Hexagonal Pt4GeHf from first principles

Pt4GeHf was derived from Ni4GeSi (P-6m2; itself made from Ni2Si by substitution) by replacing Ni by Co, then replacing Co by Pt, then replacing Si by Hf.

Method
The geometry is from r2SCAN (VASP, 500 eV cutoff) under symmetry constraints. Values from the machine-learned potential PET-MAD-S 1.6 follow a separate relaxation.

Computing times, on virtual CPUs of a shared server
Method | k-points | One run
r2SCAN (VASP) | 11×11×7 | 3.5 min on 2 CPUs
PET-MAD-S 1.6 | n/a | under 1 s on 1 CPU
One run is the wall time to compute the 6-atom cell from scratch, at fixed geometry with those k-points, plus any analysis of its bands, orbitals and charges, which differs between methods.

A machine-learned potential finds that this structure, once disturbed, distorts and gains at least 86 meV per atom. The density of states is a broadened average over interpolated bands, and can be 20% or more from the value at the Fermi level itself.

Structure
Hexagonal, P-6m2 (No. 187), with a = 4.511 Å, c = 5.545 Å
Hf 1d (1/3, 2/3, 1/2)
Pt 1c (1/3, 2/3, 0), 1f (2/3, 1/3, 1/2), 2g (0, 0, 0.254)
Ge 1e (2/3, 1/3, 0)

Stability
At 0 K, PET-MAD-S 1.6 finds it unstable, with imaginary vibration at the zone centre (down to 34i cm⁻¹).

Properties
Property | Method and value
Formation energy (eV/atom) | r2SCAN gives −0.605, PET-MAD-S 1.6 gives −0.635
Volume per atom (Å³) | r2SCAN gives 16.29, PET-MAD-S 1.6 gives 16.28
Bulk modulus (GPa) | PET-MAD-S 1.6 gives 180
Density of states at E_F (states/eV per atom) | r2SCAN gives 0.49

It has no band gap in r2SCAN, and the states at the Fermi level are mainly Pt d.